Relaxed structures: AuGaAl

Films of AuGaAl with (11-20) faces were cut to different thicknesses. Each has the bulk's composition, and bare surfaces. Indices refer to the conventional cell of the ordered crystal (R-3m). On the cubic axes of the simpler crystal in which Al and Ga aren't told apart, (11-20) is of the type {110}. The in-plane lattice was held at the bulk's, and all atoms relaxed.

The (11-20) surface of AuGaAl (R-3m), 4.3 Å film, relaxed in PBEsol (GPAW):
12
Lattice="7.3971 0.0024 0 -2.4676 6.9729 0 0 0 15.1305" pbc="T T F"
Ga 3.699 2.583 6.443
Ga 1.23 4.392 6.443
Au 1.201 1.737 6.501
Au 3.729 5.239 6.501
Al 6.164 0.846 6.563
Al -1.235 6.13 6.563
Au 4.963 1.752 8.629
Al -0.001 2.643 8.567
Al 4.93 4.332 8.567
Au -0.033 5.223 8.629
Ga 2.464 0.906 8.687
Ga 2.465 6.069 8.687

The (11-20) surface of AuGaAl (R-3m), 6.4 Å film, relaxed in PBEsol (GPAW):
18
Lattice="7.3971 0.0024 0 -2.4676 6.9729 0 0 0 17.2611" pbc="T T F"
Ga 3.745 2.564 6.382
Ga 1.184 4.411 6.382
Al 6.163 0.854 6.483
Au 1.204 1.757 6.512
Au 3.725 5.218 6.512
Al -1.234 6.121 6.483
Ga 2.506 0.911 8.631
Au 5.015 1.74 8.631
Al 0.038 2.649 8.631
Al 4.892 4.326 8.631
Au -0.086 5.235 8.631
Ga 2.424 6.064 8.631
Au 1.204 1.757 10.749
Au 3.725 5.218 10.749
Al 6.163 0.854 10.778
Al -1.234 6.121 10.778
Ga 3.745 2.564 10.879
Ga 1.184 4.411 10.879

The (11-20) surface of AuGaAl (R-3m), 8.5 Å film, relaxed in PBEsol (GPAW):
24
Lattice="7.3971 0.0024 0 -2.4676 6.9729 0 0 0 19.3916" pbc="T T F"
Ga 3.784 2.536 6.316
Ga 1.145 4.439 6.316
Al 6.138 0.868 6.473
Au 1.205 1.76 6.479
Au 3.724 5.215 6.479
Al -1.208 6.108 6.473
Ga 2.497 0.914 8.596
Al 0.012 2.665 8.567
Al 4.917 4.31 8.567
Ga 2.433 6.061 8.596
Au 5.009 1.727 8.679
Au -0.08 5.249 8.679
Au 1.154 1.762 10.713
Au 3.775 5.213 10.713
Al 6.151 0.824 10.824
Ga 3.667 2.575 10.796
Ga 1.263 4.401 10.796
Al -1.222 6.151 10.824
Au 4.958 1.729 12.913
Al 0.026 2.621 12.918
Al 4.904 4.354 12.918
Au -0.028 5.246 12.913
Ga 2.379 0.953 13.076
Ga 2.55 6.022 13.076
